Relaxed structures: HfMoN2

In HfMoN2, one Mo atom in 9 (site 1 of 3) was replaced by Nb or W. All runs used one cell of 36 atoms, in which the atoms and the lattice relaxed.

Nb substituting for Mo (site 1 of 3) in HfMoN2 (P312), 1 in 9, relaxed in r2SCAN:
{"group": "R32", "cell": {"a": 8.884, "c": 17.327}, "sites": [["Hf", "3a", 0, 0, 0], ["Hf", "6c", 0, 0, 0.3325], ["Hf", "9d", 0, 0.6679, 0], ["Hf", "9e", 0, 0.6621, 0.5], ["Mo", "6c", 0, 0, 0.1669], ["Mo", "9d", 0, "1/3", 0], ["Mo", "9e", 0, 0.3328, 0.5], ["N", "18f", 0.1097, 0.5534, 0.084], ["N", "18f", 0.1098, 0.2232, 0.084], ["N", "18f", 0.1099, 0.2228, 0.7503], ["Nb", "3b", 0, 0, 0.5]]}

Nb substituting for Mo (site 1 of 3) in HfMoN2 (P312), 1 in 9, relaxed in PBEsol:
{"group": "R32", "cell": {"a": 8.808, "c": 17.283}, "sites": [["Hf", "3a", 0, 0, 0], ["Hf", "6c", 0, 0, 0.3327], ["Hf", "9d", 0, 0.6677, 0], ["Hf", "9e", 0, 0.6632, 0.5], ["Mo", "6c", 0, 0, 0.1669], ["Mo", "9d", 0, 0.3333, 0], ["Mo", "9e", 0, 0.3329, 0.5], ["N", "18f", 0.1081, 0.2232, 0.0842], ["N", "18f", 0.1082, 0.2231, 0.7507], ["N", "18f", 0.1085, 0.2243, 0.4173], ["Nb", "3b", 0, 0, 0.5]]}

W substituting for Mo (site 1 of 3) in HfMoN2 (P312), 1 in 9, relaxed in r2SCAN:
{"group": "R32", "cell": {"a": 8.855, "c": 17.35}, "sites": [["Hf", "3a", 0, 0, 0], ["Hf", "6c", 0, 0, 0.3323], ["Hf", "9d", 0, 0.6669, 0], ["Hf", "9e", 0, 0.6647, 0.5], ["Mo", "6c", 0, 0, 0.1664], ["Mo", "9d", 0, 0.3337, 0], ["Mo", "9e", 0, 0.3315, 0.5], ["N", "18f", 0.1096, 0.2234, 0.7508], ["N", "18f", 0.1098, 0.553, 0.7503], ["N", "18f", 0.1098, 0.2203, 0.4178], ["W", "3b", 0, 0, 0.5]]}

W substituting for Mo (site 1 of 3) in HfMoN2 (P312), 1 in 9, relaxed in PBEsol:
{"group": "R32", "cell": {"a": 8.781, "c": 17.3}, "sites": [["Hf", "3a", 0, 0, 0], ["Hf", "6c", 0, 0, 0.3324], ["Hf", "9d", 0, 0.6669, 0], ["Hf", "9e", 0, 0.665, 0.5], ["Mo", "6c", 0, 0, 0.1664], ["Mo", "9d", 0, 0.3334, 0], ["Mo", "9e", 0, 0.332, 0.5], ["N", "18f", 0.1079, 0.2235, 0.751], ["N", "18f", 0.1081, 0.2209, 0.4179], ["N", "18f", 0.1081, 0.2236, 0.084], ["W", "3b", 0, 0, 0.5]]}
